Orthorhombic MgHfZr2 from first principles

The starting structure is that of HfZr (P-6m2), with 1/2 of the Hf replaced by Mg in one ordered arrangement.

How was it computed?
Structure relaxed by PBEsol in the program VASP. Relaxed separately: the machine-learned potential PET-MAD-S 1.6.

Computing times, on virtual CPUs of a shared server
Method | k-points | One run
PBEsol (VASP) | 12×7×7 | 77 s on 1 CPU
SCAN (VASP) | 12×7×7 | 15 min on 1 CPU
PET-MAD-S 1.6 | n/a | under 1 s on 1 CPU
One run is the wall time to compute the 4-atom cell from scratch, at fixed geometry with those k-points, plus any analysis of its bands, orbitals and charges, which differs between methods.

The density of states is a broadened average over interpolated bands, and can be 20% or more from the value at the Fermi level itself. The Fermi velocity is from interpolated bands, which at times puts it 10 to 20% too low.

Where are the atoms?
The crystal is orthorhombic (Pmm2). Its primitive cell in POSCAR format:
MgHfZr2
1.0
3.062 0 0
0 5.1787 0
0 0 5.5152
Mg Zr Hf
1 2 1
Direct
0.5 0.5 0.1719
0 0 0.991
0.5 0 0.5086
0 0.5 0.6618

What is known of its stability?
At 0 K, PET-MAD-S 1.6 finds no imaginary vibration in a supercell of 64 atoms. In PBEsol it is unstable against its elements.

What does the calculation predict?
Property | PBEsol | PET-MAD-S 1.6
Formation energy (eV/atom) | 0.091 | 0.092
Volume per atom (Å³) | 21.86 | 22.46
Bulk modulus (GPa) | n/a | 70
Density of states at E_F (states/eV per atom) | 1.13 | n/a
Mean Fermi velocity (10⁵ m/s) | 2.0 | n/a

It has no band gap in PBEsol, and the states at the Fermi level are mainly Zr d and Hf d. With 16×9×9 k-points in place of 12×7×7, PBEsol gives a mean Fermi velocity of 2.2 × 10⁵ m/s. Local-orbital optB88-vdW in the program CP2K has no result, as it failed a test of convergence.